Relaxed structures: Mg2Si

A uniaxial stress strained Mg2Si along [111]. Positive strain is tensile. The atoms and the rest of the lattice relaxed, so that the only stress is the imposed one.

Mg2Si (Fm-3m), relaxed in HSE06 (VASP):
{"group": "Fm-3m", "cell": {"a": 6.329}, "sites": [["Mg", "8c", 0.25, 0.25, 0.25], ["Si", "4a", 0, 0, 0]]}

Mg2Si (Fm-3m), relaxed in vdW-DF3-opt2 (Quantum ESPRESSO):
{"group": "Fm-3m", "cell": {"a": 6.337}, "sites": [["Mg", "8c", 0.25, 0.25, 0.25], ["Si", "4a", 0, 0, 0]]}

Mg2Si (Fm-3m), relaxed in WC (Quantum ESPRESSO):
{"group": "Fm-3m", "cell": {"a": 6.344}, "sites": [["Mg", "8c", 0.25, 0.25, 0.25], ["Si", "4a", 0, 0, 0]]}

Mg2Si (Fm-3m), relaxed in vdW-DF-C09 (SIESTA):
{"group": "Fm-3m", "cell": {"a": 6.37}, "sites": [["Mg", "8c", 0.25, 0.25, 0.25], ["Si", "4a", 0, 0, 0]]}

Mg2Si (Fm-3m), -1% uniaxial strain along [111], relaxed in HSE06 (VASP):
{"group": "R-3m", "cell": {"a": 4.483, "c": 10.853}, "sites": [["Mg", "6c", 0, 0, 0.2504], ["Si", "3a", 0, 0, 0]]}

Mg2Si (Fm-3m), -1% uniaxial strain along [111], relaxed in PBEsol (VASP):
{"group": "R-3m", "cell": {"a": 4.48, "c": 10.845}, "sites": [["Mg", "6c", 0, 0, 0.2504], ["Si", "3a", 0, 0, 0]]}

Mg2Si (Fm-3m), -1% uniaxial strain along [111], relaxed in r2SCAN (VASP):
{"group": "R-3m", "cell": {"a": 4.482, "c": 10.851}, "sites": [["Mg", "6c", 0, 0, 0.2503], ["Si", "3a", 0, 0, 0]]}

Mg2Si (Fm-3m), -1% uniaxial strain along [111], relaxed in vdW-DF3-opt2 (Quantum ESPRESSO):
{"group": "R-3m", "cell": {"a": 4.489, "c": 10.866}, "sites": [["Mg", "6c", 0, 0, 0.2504], ["Si", "3a", 0, 0, 0]]}

Mg2Si (Fm-3m), -1% uniaxial strain along [111], relaxed in WC (Quantum ESPRESSO):
{"group": "R-3m", "cell": {"a": 4.494, "c": 10.878}, "sites": [["Mg", "6c", 0, 0, 0.2504], ["Si", "3a", 0, 0, 0]]}

Mg2Si (Fm-3m), -1% uniaxial strain along [111], relaxed in vdW-DF-C09 (SIESTA):
{"group": "R-3m", "cell": {"a": 4.512, "c": 10.923}, "sites": [["Mg", "6c", 0, 0, 0.2503], ["Si", "3a", 0, 0, 0]]}

Mg2Si (Fm-3m), +1% uniaxial strain along [111], relaxed in HSE06 (VASP):
{"group": "R-3m", "cell": {"a": 4.468, "c": 11.072}, "sites": [["Mg", "6c", 0, 0, 0.2497], ["Si", "3a", 0, 0, 0]]}

Mg2Si (Fm-3m), +1% uniaxial strain along [111], relaxed in r2SCAN (VASP):
{"group": "R-3m", "cell": {"a": 4.467, "c": 11.07}, "sites": [["Mg", "6c", 0, 0, 0.2498], ["Si", "3a", 0, 0, 0]]}

Mg2Si (Fm-3m), +1% uniaxial strain along [111], relaxed in vdW-DF3-opt2 (Quantum ESPRESSO):
{"group": "R-3m", "cell": {"a": 4.473, "c": 11.085}, "sites": [["Mg", "6c", 0, 0, 0.2497], ["Si", "3a", 0, 0, 0]]}

Mg2Si (Fm-3m), +1% uniaxial strain along [111], relaxed in WC (Quantum ESPRESSO):
{"group": "R-3m", "cell": {"a": 4.478, "c": 11.097}, "sites": [["Mg", "6c", 0, 0, 0.2497], ["Si", "3a", 0, 0, 0]]}

Mg2Si (Fm-3m), +1% uniaxial strain along [111], relaxed in vdW-DF-C09 (SIESTA):
{"group": "R-3m", "cell": {"a": 4.497, "c": 11.144}, "sites": [["Mg", "6c", 0, 0, 0.2497], ["Si", "3a", 0, 0, 0]]}

Mg2Si (Fm-3m), +2% uniaxial strain along [111], relaxed in HSE06 (VASP):
{"group": "R-3m", "cell": {"a": 4.461, "c": 11.182}, "sites": [["Mg", "6c", 0, 0, 0.2496], ["Si", "3a", 0, 0, 0]]}

Mg2Si (Fm-3m), +2% uniaxial strain along [111], relaxed in r2SCAN (VASP):
{"group": "R-3m", "cell": {"a": 4.46, "c": 11.179}, "sites": [["Mg", "6c", 0, 0, 0.2496], ["Si", "3a", 0, 0, 0]]}

Mg2Si (Fm-3m), +2% uniaxial strain along [111], relaxed in vdW-DF3-opt2 (Quantum ESPRESSO):
{"group": "R-3m", "cell": {"a": 4.466, "c": 11.195}, "sites": [["Mg", "6c", 0, 0, 0.2495], ["Si", "3a", 0, 0, 0]]}

Mg2Si (Fm-3m), +2% uniaxial strain along [111], relaxed in WC (Quantum ESPRESSO):
{"group": "R-3m", "cell": {"a": 4.471, "c": 11.207}, "sites": [["Mg", "6c", 0, 0, 0.2495], ["Si", "3a", 0, 0, 0]]}

Mg2Si (Fm-3m), +2% uniaxial strain along [111], relaxed in vdW-DF-C09 (SIESTA):
{"group": "R-3m", "cell": {"a": 4.49, "c": 11.254}, "sites": [["Mg", "6c", 0, 0, 0.2494], ["Si", "3a", 0, 0, 0]]}

Mg2Si (Fm-3m), +2% uniaxial strain along [111], other dimensions held, relaxed in HSE06 (VASP):
{"group": "R-3m", "cell": {"a": 4.476, "c": 11.182}, "sites": [["Mg", "6c", 0, 0, 0.2496], ["Si", "3a", 0, 0, 0]]}

Mg2Si (Fm-3m), +2% uniaxial strain along [111], other dimensions held, relaxed in PBEsol (VASP):
{"group": "R-3m", "cell": {"a": 4.472, "c": 11.174}, "sites": [["Mg", "6c", 0, 0, 0.2496], ["Si", "3a", 0, 0, 0]]}

Mg2Si (Fm-3m), +2% uniaxial strain along [111], other dimensions held, relaxed in r2SCAN (VASP):
{"group": "R-3m", "cell": {"a": 4.474, "c": 11.179}, "sites": [["Mg", "6c", 0, 0, 0.2497], ["Si", "3a", 0, 0, 0]]}

Mg2Si (Fm-3m), +2% uniaxial strain along [111], other dimensions held, relaxed in vdW-DF3-opt2 (Quantum ESPRESSO):
{"group": "R-3m", "cell": {"a": 4.481, "c": 11.195}, "sites": [["Mg", "6c", 0, 0, 0.2496], ["Si", "3a", 0, 0, 0]]}

Mg2Si (Fm-3m), +2% uniaxial strain along [111], other dimensions held, relaxed in WC (Quantum ESPRESSO):
{"group": "R-3m", "cell": {"a": 4.486, "c": 11.207}, "sites": [["Mg", "6c", 0, 0, 0.2496], ["Si", "3a", 0, 0, 0]]}

Mg2Si (Fm-3m), +2% uniaxial strain along [111], other dimensions held, relaxed in vdW-DF-C09 (SIESTA):
{"group": "R-3m", "cell": {"a": 4.504, "c": 11.254}, "sites": [["Mg", "6c", 0, 0, 0.2495], ["Si", "3a", 0, 0, 0]]}
